Relaxed structures: GaSe

In GaSe, every Se atom was replaced by S or Te. Each began in the structure of GaSe, and the atoms and the lattice relaxed within its symmetry.

GaTe (P63/mmc), held on the lattice of GaSe, relaxed in PBE+D3(BJ) (GPAW):
{"group": "P6_3/mmc", "cell": {"a": 3.777, "c": 15.967}, "sites": [["Ga", "4f", "1/3", "2/3", 0.1757], ["Te", "4f", "1/3", "2/3", 0.5889]]}
